Crystal record: SnTiFe2H2 (Amm2)

This crystal was derived from ZrTiFe2H2 (Amm2; itself made from ZrNiH by substitution) by replacing Zr by Sn.

Method
PBE: plane-wave DFT, gave the structure
MACE-MPA-0: machine-learned potential, relaxed for itself

Computing times, on virtual CPUs of a shared Intel Xeon (Granite Rapids) server
Method | k-points | One run
PBE | 9×13×13 | 80 s on 8 CPUs
r2SCAN | 9×13×13 | 4 min on 4 CPUs
MACE-MPA-0 | n/a | under 1 s on 1 CPU
One run is the wall time to compute the 6-atom cell from scratch, at fixed geometry with those k-points, plus any analysis of its bands, orbitals and charges, which differs between methods.

A machine-learned potential finds that this structure, once disturbed, distorts and gains at least 116 meV per atom. The density of states is a broadened average over interpolated bands, and can be 20% or more from the value at the Fermi level itself. The spins were started parallel, and another order may lie lower.

Structure
data_SnTiFe2H2
_symmetry_space_group_name_H-M 'Amm2'
_symmetry_Int_Tables_number 38
_cell_length_a 4.464
_cell_length_b 3.085
_cell_length_c 9.524
_cell_angle_alpha 90
_cell_angle_beta 90
_cell_angle_gamma 90
loop_
_atom_site_label
_atom_site_fract_x
_atom_site_fract_y
_atom_site_fract_z
H1 0.5 0 0.8476
H2 0 0 0.1382
Ti1 0.5 0 0.149
Fe1 0.5 0 0.443
Fe2 0 0 0.5733
Sn1 0 0 0.8489

Properties
Formation energy (eV/atom): PBE gives 0.083, MACE-MPA-0 gives 0.029
Spin moment per atom (μB): PBE gives 0.39
Volume per atom (Å³): PBE gives 10.93, MACE-MPA-0 gives 10.50
Density of states at E_F (states/eV per atom): PBE gives 0.59

It has no band gap in PBE, and the states at the Fermi level are mainly Fe d and Ti d.

Stability
At 0 K, MACE-MPA-0 finds a vibration that is very soft or unstable. In PBE it is unstable against its elements.